Crystal record: Y3BiTe2 (C2/m)

The starting structure is a calculated one from the Alexandria database (agm003429171).

r2SCAN: meta-GGA DFT (our DFT code), gave the structure
PBEsol: plane-wave DFT (our DFT code), relaxed for itself
PET-OMat-S: machine-learned potential, relaxed for itself

Computing times, on virtual CPUs of a shared AMD EPYC server
Method | k-points | One run
r2SCAN (our DFT code) | 6×6×10 | 92 s on 1 CPU
r2SCAN (VASP) | 6×6×10 | not given
PBEsol (our DFT code) | 6×6×10 | 56 s on 1 CPU
r2SCAN+SOC (our DFT code) | 6×6×10 | 67 s on 4 CPUs
MS-B86bl (VASP) | 6×6×10 | not given
HSE06 (our DFT code) | 6×6×10 | 58 s on 8 CPUs
PET-OMat-S | n/a | under 1 s on 1 CPU
One run is the wall time to compute the 6-atom cell from scratch, at fixed geometry with those k-points, plus any analysis of its bands, orbitals and charges, which differs between methods.

To within 0.02 Å, the relaxed crystal has the higher symmetry Immm. In a test of crystals so near a higher symmetry, about one in twenty had stopped over 1 meV per atom short of its minimum. The density of states is a broadened average over interpolated bands, and can be 20% or more from the value at the Fermi level itself.

The crystal is monoclinic (C2/m). Its primitive cell in JSON:
{"lattice_angstrom": [[-2.2034, -3.1082, 6.588], [-2.2034, -3.1082, -6.588], [4.4061, 0.0004, 0.0]], "species": ["Y", "Y", "Y", "Te", "Te", "Bi"], "fractional": [[0.0, 0.0, 0.0], [0.3342, 0.6658, 0.0], [0.6658, 0.3342, 0.0], [0.167, 0.833, 0.5], [0.833, 0.167, 0.5], [0.5, 0.5, 0.5]]}

At 0 K, PBEsol finds no imaginary vibration at the zone centre.

Property | Method and value
Formation energy (eV/atom) | r2SCAN gives −1.427, PBEsol gives −1.258, PET-OMat-S gives −1.192
Volume per atom (Å³) | r2SCAN gives 30.07, PBEsol gives 28.85, PET-OMat-S gives 30.20
Bulk modulus (GPa) | PBEsol gives 65, PET-OMat-S gives 57
Density of states at E_F (states/eV per atom) | r2SCAN gives 0.48, PBEsol gives 0.48
Shear modulus (GPa) | PBEsol gives 30, PET-OMat-S gives 23
Debye temperature from elasticity (K) | PBEsol gives 226, PET-OMat-S gives 199
Highest phonon at Γ (cm⁻¹) | PBEsol gives 172, PET-OMat-S gives 158

It has no band gap in r2SCAN, and the states at the Fermi level are mainly Y d. It has none in HSE06 either.